Na2NiCl5 (I4mm)

This crystal was derived from Rb2NiCl5 (I4mm) by replacing Rb by Na.

How was it computed?
Our DFT code relaxed the cell in r2SCAN, with our DFT code's soft PAW datasets, plane waves to 500 eV, Gaussian smearing of 0.02 eV. A copy was also relaxed with the hybrid HSE06 (our DFT code) and PBEsol (our DFT code).

Computing times, on virtual CPUs of a shared AMD EPYC server
Method | k-points | One run
r2SCAN (our DFT code) | 5×5×5 | 91 s on 1 CPU
PBEsol (our DFT code) | 5×5×5 | 38 s on 1 CPU
r2SCAN+SOC (VASP) | 5×5×5 | not given
mTASK (VASP) | 5×5×5 | not given
HSE06 (our DFT code) | 3×3×3 | 84 s on 2 CPUs
HISS (our DFT code) | 3×3×3 | 82 s on 2 CPUs
PBEsol+DMFT (w2dynamics) | 6×6×6 | not given
One run is the wall time to compute the 8-atom cell from scratch, at fixed geometry with those k-points, plus any analysis of its bands, orbitals and charges, which differs between methods. Semilocal runs correct the energies, forces and stresses of HSE06 (our DFT code) and HISS (our DFT code) for a coarse k-mesh, and a single run's time leaves them out. DMFT's k-points and times are for primitive cells, which can have fewer atoms, and one run covers its bands and all the iterations of its loop.

A machine-learned potential finds that this structure, once disturbed, distorts and gains at least 37 meV per atom. The HSE06 k-mesh is coarse, which can put its gap about 0.05 eV off. Bulk Na2NiCl5 was computed with parallel spins. At its relaxed geometry under PBEsol, the lower of two antiparallel starts ends within 15 meV per magnetic atom, so the true order is left open. That test may not hold for r2SCAN, which finds much larger moments.

Where are the atoms?
data_Na2NiCl5
_symmetry_space_group_name_H-M 'I4mm'
_symmetry_Int_Tables_number 107
_cell_length_a 6.943
_cell_length_b 6.943
_cell_length_c 8.55
_cell_angle_alpha 90
_cell_angle_beta 90
_cell_angle_gamma 90
loop_
_atom_site_label
_atom_site_fract_x
_atom_site_fract_y
_atom_site_fract_z
Cl1 0 0 0.0207
Cl2 0.2766 0.2766 0.2249
Ni1 0 0 0.7569
Na1 0 0.5 0.0512

What does the calculation predict?
Property | r2SCAN | HSE06 | PBEsol
Band gap (eV) | 0.75 | 1.59 | 0.34
Formation energy (eV/atom) | −1.328 | −1.267 | −1.133
Spin moment per atom (μB) | 0.12 | 0.12 | 0.12
Volume per atom (Å³) | 25.76 | 29.14 | 23.30
Highest TO phonon at Γ (cm⁻¹) | n/a | n/a | 373

In r2SCAN the valence edge is mainly Cl p and Ni d; the conduction edge is mainly Cl p and Ni d. mBJ in the program VASP has no result, as it failed a test of convergence. Dynamical mean-field theory (PBEsol+DMFT in w2dynamics; U = 8.9 eV and J = 0.93 eV on Ni d; a static U of 4 eV on Cl p) describes the paramagnet at 600 K. Such results depend on U and J, and a gap is typically 0.6 eV off. The paramagnet is an insulator, whose states are 50% Ni d just below the gap and 31% just above. It has a gap of about 0.3 eV and unscreened d moments of up to 1.0 μB.

What is known of its stability?
At 0 K, r2SCAN finds a vibration that is very soft or unstable.